Al6SbAs5 (R3)

Al6SbAs5 was derived from Ga6PAs5 (R3; itself made from GaAs by substitution) by replacing Ga by Al, then replacing P by Sb.

The geometry is from HSE06 (VASP, 520 eV cutoff) under symmetry constraints. Values from r2SCAN (VASP) and the machine-learned potential MACE-MPA-0 follow a separate relaxation.

Computing times, on virtual CPUs of a shared Intel Xeon server
Method | k-points | One run
HSE06 (VASP) | 2×2×2 | not given
r2SCAN (VASP) | 5×5×5 | not given
r2SCAN+D3(BJ) (GPAW) | 5×5×5 | 11 min on 6 CPUs
HLE17 (VASP) | 5×5×5 | not given
LC-ωPBE (VASP) | 3×3×3 | not given
MACE-MPA-0 | n/a | under 1 s on 1 CPU
One run is the wall time to compute the 12-atom cell from scratch, at fixed geometry with those k-points, plus any analysis of its bands, orbitals and charges, which differs between methods. Semilocal runs correct the energies, forces and stresses of HSE06 (VASP) and LC-ωPBE (VASP) for a coarse k-mesh, and a single run's time leaves them out.

Spin-orbit coupling is left out of the properties listed below, though the crystal holds Sb. The HSE06 k-mesh is coarse, which can put its gap about 0.1 eV off.

Band gap (eV): HSE06 gives 2.14, r2SCAN gives 1.85
Formation energy (eV/atom): HSE06 gives −0.559, r2SCAN gives −0.546, MACE-MPA-0 gives −0.421
Volume per atom (Å³): HSE06 gives 23.85, r2SCAN gives 23.89, MACE-MPA-0 gives 24.33
Bulk modulus (GPa): HSE06 gives 72, r2SCAN gives 72, MACE-MPA-0 gives 76

In HSE06 the gap is direct; the valence edge is mainly As p and Sb p; the conduction edge is mainly Al s and As s. LC-ωPBE typically makes a semiconductor's gap 4.5 eV too wide. The hybrid LC-ωPBE in the program VASP disagrees on the band gap, giving 6.43 eV. PBEsol+D3(BJ) in the program Quantum ESPRESSO disagrees on the band gap, giving 1.30 eV.

At 0 K, PBEsol in the program VASP finds no imaginary vibration at the zone centre.

The crystal is trigonal (R3). Its primitive cell in POSCAR format:
Al6SbAs5
1.0
3.5168 2.0304 6.6793
-3.5168 2.0304 6.6793
0 -4.0608 6.6793
Sb Al As
1 6 5
Direct
0.7919 0.7919 0.7919
0.3357 0.3357 0.3357
0.1848 0.8386 0.4818
0.6611 0.6611 0.6611
0.4818 0.1848 0.8386
0.9974 0.9974 0.9974
0.8386 0.4818 0.1848
0.1221 0.1221 0.1221
0.2919 0.9626 0.6202
0.4597 0.4597 0.4597
0.6202 0.2919 0.9626
0.9626 0.6202 0.2919